Relaxed structures: SrIr2

In SrIr2, every Sr atom was replaced by Ca, Zr or La. Each began in the structure of SrIr2, and the atoms and the lattice relaxed within its symmetry.

CaIr2 (Fd-3m), relaxed in PBE (VASP):
{"group": "Fd-3m", "origin": 2, "cell": {"a": 7.582}, "sites": [["Ca", "8a", 0.125, 0.125, 0.125], ["Ir", "16d", 0, 0, 0.5]]}

ZrIr2 (Fd-3m), unstable to distortion according to a learned potential, relaxed in PBE (VASP):
{"group": "Fd-3m", "origin": 2, "cell": {"a": 7.424}, "sites": [["Ir", "16d", 0, 0, 0.5], ["Zr", "8a", 0.125, 0.125, 0.125]]}

LaIr2 (Fd-3m), relaxed in PBE (VASP):
{"group": "Fd-3m", "origin": 2, "cell": {"a": 7.739}, "sites": [["Ir", "16d", 0, 0, 0.5], ["La", "8a", 0.125, 0.125, 0.125]]}

CaIr2 (Fd-3m), held on the lattice of SrIr2, relaxed in PBE (VASP):
{"group": "Fd-3m", "origin": 2, "cell": {"a": 7.751}, "sites": [["Ca", "8a", 0.125, 0.125, 0.125], ["Ir", "16d", 0, 0, 0.5]]}
